Hexagonal Co9Ni2Ir from first principles

Co9Ni2Ir was derived from Co3Ni (P-6m2) by replacing 33.3% of the Ni by Ir in an ordered pattern.

How was it computed?
The geometry is from r2SCAN (500 eV cutoff) under symmetry constraints. Values from the hybrid HSE06 and PBEsol follow a separate relaxation.

Computing times, on virtual CPUs of a shared Intel Xeon server
Method | k-points | One run
r2SCAN | 9×9×4 | 5.2 min on 2 CPUs
PBEsol | 9×9×4 | 3.2 min on 1 CPU
r2SCAN+rVV10 | 9×9×4 | 2.2 min on 2 CPUs
HSE06 | 9×9×4 | 4 min on 16 CPUs
PBEsol+DMFT (w2dynamics) | 12×12×6 | not given
One run is the wall time to compute the 12-atom cell from scratch, at fixed geometry with those k-points, plus any analysis of its bands, orbitals and charges, which differs between methods. DMFT's k-points and times are for primitive cells, which can have fewer atoms, and one run covers its bands and all the iterations of its loop.

r2SCAN tends to overstate a metal's moments. HSE06 tends to make a metal's bands too wide and its moments too large, so a GGA is often nearer to measurement. The density of states is a broadened average over interpolated bands, and can be 20% or more from the value at the Fermi level itself. The spins were started parallel, and another order may lie lower. A review of the runs doubts the spin moment per atom, volume per atom, formation energy and density of states from HSE06, as the run may have ended in a false, metastable or unconverged electronic or spin state.

Where are the atoms?
The crystal is hexagonal (P-62m). Its primitive cell in fractional coordinates:
a, b, c = 4.332, 4.332, 8.137 Å; α, β, γ = 90°, 90°, 120°
Co 0 0 0
Co 0.3333 0.6667 0
Co 0.6667 0.3333 0
Co 0 0.6619 0.7554
Co 0.3381 0.3381 0.7554
Co 0.6619 0 0.7554
Co 0 0.6619 0.2446
Co 0.3381 0.3381 0.2446
Co 0.6619 0 0.2446
Ir 0 0 0.5
Ni 0.3333 0.6667 0.5
Ni 0.6667 0.3333 0.5

What does the calculation predict?
Formation energy (eV/atom): r2SCAN gives −0.019, HSE06 gives −0.040, PBEsol gives 0.005
Spin moment per atom (μB): r2SCAN gives 1.53, HSE06 gives 1.61, PBEsol gives 1.36
Volume per atom (Å³): r2SCAN gives 11.02, HSE06 gives 11.40, PBEsol gives 10.77
Bulk modulus (GPa): PBEsol gives 248
Density of states within 0.4 eV of E_F (states/eV per atom): r2SCAN gives 0.78, HSE06 gives 0.43, PBEsol gives 1.08

It has no band gap in r2SCAN, and the states at the Fermi level are mainly Co d. It has none in HSE06 either. Dynamical mean-field theory (PBEsol+DMFT in w2dynamics; U = 7.3 eV and J = 0.88 eV on Co d; U = 8.5 eV and J = 0.93 eV on Ni d) describes the paramagnet at 600 K. Such results depend on U and J. The paramagnet is a Fermi liquid. It has a mass enhancement of 2.1 and unscreened d moments of up to 0.9 μB.

What is known of its stability?
At 0 K, r2SCAN finds no imaginary vibration at the zone centre. Its r2SCAN energy of mixing from Co3Ni and Co3Ir in the P-6m2 structure is −21 meV/atom.